Relaxed structures: BaCo2S3

In BaCo2S3, one S atom in 12 (4-fold site) was replaced by N, As or Se. All runs used one cell of 24 atoms, in which the atoms and the lattice relaxed.

BaCo2S3 (Cmcm), spin-polarized, relaxed in r2SCAN:
{"group": "Cmcm", "cell": {"a": 8.82, "b": 11.324, "c": 5.223}, "sites": [["Ba", "4c", 0, 0.1885, 0.75], ["Co", "8e", 0.1476, 0.5, 0], ["S", "4c", 0, 0.3796, 0.25], ["S", "8g", 0.2095, 0.1144, 0.25]]}

N substituting for S (4-fold site) in BaCo2S3 (Cmcm), 1 in 12, spin-polarized, relaxed in r2SCAN:
{"group": "Imm2", "cell": {"a": 8.623, "b": 10.426, "c": 11.2}, "sites": [["Ba", "2a", 0, 0, 0.1831], ["Ba", "2b", 0, 0.5, 0.1893], ["Ba", "4d", 0, 0.2521, 0.8184], ["Co", "8e", 0.1401, 0.1184, 0.5024], ["Co", "8e", 0.1489, 0.3736, 0.5013], ["N", "2a", 0, 0, 0.5588], ["S", "2b", 0, 0.5, 0.6225], ["S", "4c", 0.2065, 0, 0.8844], ["S", "4c", 0.212, 0.5, 0.8837], ["S", "4d", 0, 0.2476, 0.3844], ["S", "8e", 0.2185, 0.2568, 0.1224]]}

N substituting for S (4-fold site) in BaCo2S3 (Cmcm), 1 in 12, spin-polarized, relaxed in PBEsol:
{"group": "Imm2", "cell": {"a": 8.543, "b": 10.169, "c": 10.307}, "sites": [["Ba", "2a", 0, 0, 0.1779], ["Ba", "2b", 0, 0.5, 0.1799], ["Ba", "4d", 0, 0.2479, 0.82], ["Co", "8e", 0.1412, 0.1186, 0.5027], ["Co", "8e", 0.1502, 0.3727, 0.5018], ["N", "2a", 0, 0, 0.5721], ["S", "2b", 0, 0.5, 0.611], ["S", "4c", 0.2032, 0.5, 0.8853], ["S", "4c", 0.2062, 0, 0.8835], ["S", "4d", 0, 0.25, 0.3884], ["S", "8e", 0.2105, 0.2548, 0.1217]]}

As substituting for S (4-fold site) in BaCo2S3 (Cmcm), 1 in 12, spin-polarized, relaxed in r2SCAN:
{"group": "Imm2", "cell": {"a": 8.578, "b": 10.549, "c": 10.932}, "sites": [["As", "2a", 0, 0, 0.6166], ["Ba", "2a", 0, 0, 0.1801], ["Ba", "2b", 0, 0.5, 0.1834], ["Ba", "4d", 0, 0.2512, 0.8228], ["Co", "8e", 0.1491, 0.3755, 0.5005], ["Co", "8e", 0.153, 0.126, 0.496], ["S", "2b", 0, 0.5, 0.6056], ["S", "4c", 0.2103, 0.5, 0.8807], ["S", "4c", 0.2117, 0, 0.8813], ["S", "4d", 0, 0.25, 0.3929], ["S", "8e", 0.2127, 0.2503, 0.1183]]}

As substituting for S (4-fold site) in BaCo2S3 (Cmcm), 1 in 12, spin-polarized, relaxed in PBEsol:
{"group": "Imm2", "cell": {"a": 8.513, "b": 10.356, "c": 10.347}, "sites": [["As", "2b", 0, 0.5, 0.6249], ["Ba", "2a", 0, 0, 0.1813], ["Ba", "2b", 0, 0.5, 0.1786], ["Ba", "4d", 0, 0.2466, 0.8241], ["Co", "8e", 0.1505, 0.1246, 0.4997], ["Co", "8e", 0.1538, 0.3732, 0.4961], ["S", "2a", 0, 0, 0.609], ["S", "4c", 0.2042, 0.5, 0.8819], ["S", "4c", 0.2056, 0, 0.8808], ["S", "4d", 0, 0.2501, 0.3901], ["S", "8e", 0.2059, 0.2501, 0.1173]]}

Se substituting for S (4-fold site) in BaCo2S3 (Cmcm), 1 in 12, spin-polarized, relaxed in r2SCAN:
{"group": "Imm2", "cell": {"a": 8.909, "b": 10.426, "c": 11.404}, "sites": [["Ba", "2a", 0, 0, 0.1854], ["Ba", "2b", 0, 0.5, 0.1962], ["Ba", "4d", 0, 0.2529, 0.8148], ["Co", "8e", 0.15, 0.3735, 0.502], ["Co", "8e", 0.1516, 0.1247, 0.4958], ["S", "2b", 0, 0.5, 0.6183], ["S", "4c", 0.2089, 0, 0.8891], ["S", "4c", 0.2101, 0.5, 0.8803], ["S", "4d", 0, 0.2529, 0.3805], ["S", "8e", 0.2058, 0.2516, 0.112], ["Se", "2a", 0, 0, 0.6315]]}

Se substituting for S (4-fold site) in BaCo2S3 (Cmcm), 1 in 12, spin-polarized, relaxed in PBEsol (doubtful: it relaxed to a cell whose proportions differ from the given one's by over 8%):
{"group": "Imm2", "cell": {"a": 8.505, "b": 10.368, "c": 10.398}, "sites": [["Ba", "2a", 0, 0, 0.1786], ["Ba", "2b", 0, 0.5, 0.1813], ["Ba", "4d", 0, 0.2545, 0.8246], ["Co", "8e", 0.1504, 0.3755, 0.4997], ["Co", "8e", 0.1536, 0.1275, 0.4969], ["S", "2b", 0, 0.5, 0.6093], ["S", "4c", 0.205, 0, 0.8822], ["S", "4c", 0.2077, 0.5, 0.8791], ["S", "4d", 0, 0.2504, 0.3903], ["S", "8e", 0.2044, 0.2491, 0.1167], ["Se", "2a", 0, 0, 0.625]]}
